Relaxed structures: In3GaTe2Se2

Sheets with different numbers of (100) layers were taken from layered In3GaTe2Se2, stacked as in the bulk. Indices refer to the conventional cell of the ordered crystal (Cm). Each sheet stands free in vacuum, and its atoms and in-plane lattice relaxed.

A sheet of In3GaTe2Se2 (Cm), 1 layer, relaxed in PBE+D3(BJ) (GPAW):
8
Lattice="7.0725 0 0 0 4.0968 0 0 0 18.5983" pbc="T T F"
Te 3.441 2.048 6.449
Se 6.793 0 6.796
In 2.151 0 7.917
Ga 5.714 2.048 7.877
In 5.71 2.048 10.517
In 2.144 0 10.677
Se 6.832 0 11.808
Te 3.385 2.048 12.151

A sheet of In3GaTe2Se2 (Cm), 2 layers, relaxed in PBE+D3(BJ) (GPAW):
16
Lattice="7.0892 0 0 0 4.0968 0 0 0 27.1499" pbc="T T F"
Te 3.463 2.048 6.465
Se 6.814 0 6.765
In 2.143 0 7.904
Ga 5.757 2.048 7.866
In 5.759 2.048 10.508
In 2.126 0 10.66
Se 6.849 0 11.839
Te 3.41 2.048 12.092
Te 2.006 0 15.04
Se 5.4 2.048 15.34
Ga 4.312 0 16.419
In 0.718 2.048 16.5
In 4.31 0 19.063
In 0.721 2.048 19.255
Se 5.419 2.048 20.371
Te 1.986 0 20.706
